Cu2HgSnSe2STe (Cm)

This crystal was derived from Cu2HgSnSe3Te (Cm) by replacing 33.3% of the Se by S in an ordered pattern.

Method
We optimised the atoms and lattice with plane-wave r2SCAN, keeping the symmetry. For comparison we relaxed it with PBEsol, the machine-learned potential PET-MAD-S 1.6 and the hybrid HSE06.

Computing times, on virtual CPUs of a shared AMD EPYC server
Method | k-points | One run
r2SCAN | 7×7×7 | 3.8 min on 1 CPU
PBEsol | 7×7×7 | 2.6 min on 1 CPU
r2SCAN+SOC | 7×7×7 | 2.3 min on 4 CPUs
HISS | 6×6×6 | 91 s on 8 CPUs
HSE06 | 6×6×6 | 91 s on 8 CPUs
PET-MAD-S 1.6 | n/a | under 1 s on 1 CPU
One run is the wall time to compute the 8-atom cell from scratch, at fixed geometry with those k-points, plus any analysis of its bands, orbitals and charges, which differs between methods.

The formation energy's elemental references include the S8 molecule. The density of states is a broadened average over interpolated bands, and can be 20% or more from the value at the Fermi level itself.

Structure
The crystal is monoclinic (Cm). Its primitive cell in extended XYZ format, in Å:
8
Lattice="2.4582 3.3605 -4.1661 2.4582 3.3605 4.1661 2.2624 -6.7121 0" pbc="T T T"
Cu 4.69 -3.3 -2.306
Cu 4.69 -3.3 2.306
S 6.102 0.825 0
Se 2.214 0.981 2.143
Se 2.214 0.981 -2.143
Sn 5.917 3.297 0
Te 3.676 -2.701 0
Hg 3.585 0.086 0

Stability
At 0 K, r2SCAN finds no imaginary vibration at the zone centre. Its r2SCAN energy of mixing from Cu2HgSnSe3Te and Cu2HgSnS3Te in the Cm structure is −4 meV/atom.

Properties
Property | r2SCAN | PBEsol | PET-MAD-S 1.6 | HSE06
Formation energy (eV/atom) | −0.305 | −0.235 | −0.307 | −0.357
Volume per atom (Å³) | 25.10 | 24.48 | 25.12 | 25.32
Bulk modulus (GPa) | n/a | 62 | 57 | n/a
Density of states within 0.4 eV of E_F (states/eV per atom) | 0.12 | 0.15 | n/a | n/a
Shear modulus (GPa) | n/a | 21 | 20 | n/a
Debye temperature from elasticity (K) | n/a | 209 | 202 | n/a

It has no band gap in r2SCAN.